Relaxed structures: MnNiCu2

One point defect at a time was put into MnNiCu2: Cu vacancy; H interstitial. The perfect cell has 32 atoms. Its lattice was held, and the atoms relaxed.

A neutral Cu vacancy in MnNiCu2 (P4/mmm), 32-atom cell, spin-polarized, relaxed in PBEsol:
{"group": "Fmmm", "cell": {"a": 7.282, "b": 14.252, "c": 14.252}, "sites": [["Cu", "4a", 0, 0, 0], ["Cu", "8c", 0, 0.25, 0.25], ["Cu", "8h", 0, 0.2494, 0.5], ["Cu", "8i", 0, 0, 0.2495], ["Cu", "16m", 0, 0.124, 0.1248], ["Cu", "16m", 0, 0.1254, 0.3757], ["Mn", "16j", 0.25, 0.25, 0.126], ["Mn", "16n", 0.2417, 0, 0.3802], ["Ni", "16k", 0.25, 0.1235, 0.25], ["Ni", "16o", 0.2492, 0.127, 0]]}

A neutral Cu vacancy in MnNiCu2 (P4/mmm), 32-atom cell, spin-polarized, relaxed in r2SCAN:
{"group": "Fmmm", "cell": {"a": 7.415, "b": 14.319, "c": 14.319}, "sites": [["Cu", "4a", 0, 0, 0], ["Cu", "8c", 0, 0.25, 0.25], ["Cu", "8h", 0, 0.2488, 0.5], ["Cu", "8i", 0, 0, 0.2499], ["Cu", "16m", 0, 0.124, 0.125], ["Cu", "16m", 0, 0.1254, 0.376], ["Mn", "16j", 0.25, 0.25, 0.1264], ["Mn", "16n", 0.2423, 0, 0.3802], ["Ni", "16k", 0.25, 0.123, 0.25], ["Ni", "16o", 0.2479, 0.1277, 0]]}

A neutral H interstitial in MnNiCu2 (P4/mmm), 32-atom cell, spin-polarized, relaxed in PBEsol:
{"group": "Fmmm", "cell": {"a": 7.282, "b": 14.252, "c": 14.252}, "sites": [["Cu", "8d", 0.25, 0, 0.25], ["Cu", "8e", 0.25, 0.25, 0], ["Cu", "8f", 0.25, 0.25, 0.25], ["Cu", "8g", 0.2442, 0, 0], ["Cu", "32p", 0.2495, 0.1253, 0.1256], ["H", "4b", 0, 0, 0.5], ["Mn", "8i", 0, 0, 0.1261], ["Mn", "8i", 0, 0, 0.3703], ["Mn", "16m", 0, 0.2498, 0.3753], ["Ni", "8h", 0, 0.1252, 0], ["Ni", "8h", 0, 0.1253, 0.5], ["Ni", "16m", 0, 0.1257, 0.25]]}

A neutral H interstitial in MnNiCu2 (P4/mmm), 32-atom cell, spin-polarized, relaxed in r2SCAN:
{"group": "Fmmm", "cell": {"a": 7.415, "b": 14.319, "c": 14.319}, "sites": [["Cu", "8d", 0.25, 0, 0.25], ["Cu", "8e", 0.25, 0.25, 0], ["Cu", "8f", 0.25, 0.25, 0.25], ["Cu", "8g", 0.2453, 0, 0], ["Cu", "32p", 0.2493, 0.1254, 0.1255], ["H", "4b", 0, 0, 0.5], ["Mn", "8i", 0, 0, 0.126], ["Mn", "8i", 0, 0, 0.3691], ["Mn", "16m", 0, 0.2496, 0.3754], ["Ni", "8h", 0, 0.1242, 0.5], ["Ni", "8h", 0, 0.125, 0], ["Ni", "16m", 0, 0.126, 0.2497]]}
